Relaxed structures: TiIrCu

Hydrostatic pressure was applied to TiIrCu. The atoms and the lattice relaxed at each pressure.

TiIrCu (Cmcm), relaxed in HSE06:
{"group": "Cmcm", "cell": {"a": 2.986, "b": 13.201, "c": 4.257}, "sites": [["Cu", "4c", 0, 0.2412, 0.25], ["Ir", "4c", 0, 0.4271, 0.75], ["Ti", "4c", 0, 0.0931, 0.75]]}

TiIrCu (Cmcm), relaxed in HSEsol:
{"group": "Cmcm", "cell": {"a": 2.968, "b": 13.046, "c": 4.219}, "sites": [["Cu", "4c", 0, 0.2418, 0.25], ["Ir", "4c", 0, 0.4265, 0.75], ["Ti", "4c", 0, 0.0937, 0.75]]}

TiIrCu (Cmcm), at 2.5 GPa, relaxed in PBEsol:
{"group": "Cmcm", "cell": {"a": 2.967, "b": 13.043, "c": 4.208}, "sites": [["Cu", "4c", 0, 0.2411, 0.25], ["Ir", "4c", 0, 0.426, 0.75], ["Ti", "4c", 0, 0.0951, 0.75]]}

TiIrCu (Cmcm), at 2.5 GPa, relaxed in r2SCAN:
{"group": "Cmcm", "cell": {"a": 2.99, "b": 13.087, "c": 4.227}, "sites": [["Cu", "4c", 0, 0.2418, 0.25], ["Ir", "4c", 0, 0.4255, 0.75], ["Ti", "4c", 0, 0.0946, 0.75]]}

TiIrCu (Cmcm), at 2.5 GPa, relaxed in HSE06:
{"group": "Cmcm", "cell": {"a": 2.98, "b": 13.119, "c": 4.239}, "sites": [["Cu", "4c", 0, 0.2417, 0.25], ["Ir", "4c", 0, 0.4267, 0.75], ["Ti", "4c", 0, 0.0934, 0.75]]}

TiIrCu (Cmcm), at 2.5 GPa, relaxed in HSEsol:
{"group": "Cmcm", "cell": {"a": 2.963, "b": 12.97, "c": 4.203}, "sites": [["Cu", "4c", 0, 0.2422, 0.25], ["Ir", "4c", 0, 0.4261, 0.75], ["Ti", "4c", 0, 0.094, 0.75]]}

TiIrCu (Cmcm), at 5 GPa, relaxed in PBEsol:
{"group": "Cmcm", "cell": {"a": 2.962, "b": 12.969, "c": 4.191}, "sites": [["Cu", "4c", 0, 0.2416, 0.25], ["Ir", "4c", 0, 0.4256, 0.75], ["Ti", "4c", 0, 0.0953, 0.75]]}

TiIrCu (Cmcm), at 5 GPa, relaxed in r2SCAN:
{"group": "Cmcm", "cell": {"a": 2.983, "b": 13.015, "c": 4.21}, "sites": [["Cu", "4c", 0, 0.2423, 0.25], ["Ir", "4c", 0, 0.4251, 0.75], ["Ti", "4c", 0, 0.0948, 0.75]]}

TiIrCu (Cmcm), at 5 GPa, relaxed in HSE06:
{"group": "Cmcm", "cell": {"a": 2.973, "b": 13.044, "c": 4.222}, "sites": [["Cu", "4c", 0, 0.2421, 0.25], ["Ir", "4c", 0, 0.4263, 0.75], ["Ti", "4c", 0, 0.0937, 0.75]]}

TiIrCu (Cmcm), at 5 GPa, relaxed in HSEsol:
{"group": "Cmcm", "cell": {"a": 2.957, "b": 12.905, "c": 4.188}, "sites": [["Cu", "4c", 0, 0.2426, 0.25], ["Ir", "4c", 0, 0.4258, 0.75], ["Ti", "4c", 0, 0.0942, 0.75]]}

TiIrCu (Cmcm), at 7.5 GPa, relaxed in PBEsol:
{"group": "Cmcm", "cell": {"a": 3.019, "b": 12.739, "c": 4.135}, "sites": [["Cu", "4c", 0, 0.2442, 0.25], ["Ir", "4c", 0, 0.4236, 0.75], ["Ti", "4c", 0, 0.0949, 0.75]]}

TiIrCu (Cmcm), at 7.5 GPa, relaxed in r2SCAN:
{"group": "Cmcm", "cell": {"a": 2.977, "b": 12.949, "c": 4.195}, "sites": [["Cu", "4c", 0, 0.2427, 0.25], ["Ir", "4c", 0, 0.4249, 0.75], ["Ti", "4c", 0, 0.095, 0.75]]}

TiIrCu (Cmcm), at 7.5 GPa, relaxed in HSE06:
{"group": "Cmcm", "cell": {"a": 2.966, "b": 12.979, "c": 4.207}, "sites": [["Cu", "4c", 0, 0.2425, 0.25], ["Ir", "4c", 0, 0.426, 0.75], ["Ti", "4c", 0, 0.0939, 0.75]]}

TiIrCu (Cmcm), at 7.5 GPa, relaxed in HSEsol:
{"group": "Cmcm", "cell": {"a": 2.95, "b": 12.842, "c": 4.173}, "sites": [["Cu", "4c", 0, 0.243, 0.25], ["Ir", "4c", 0, 0.4255, 0.75], ["Ti", "4c", 0, 0.0944, 0.75]]}
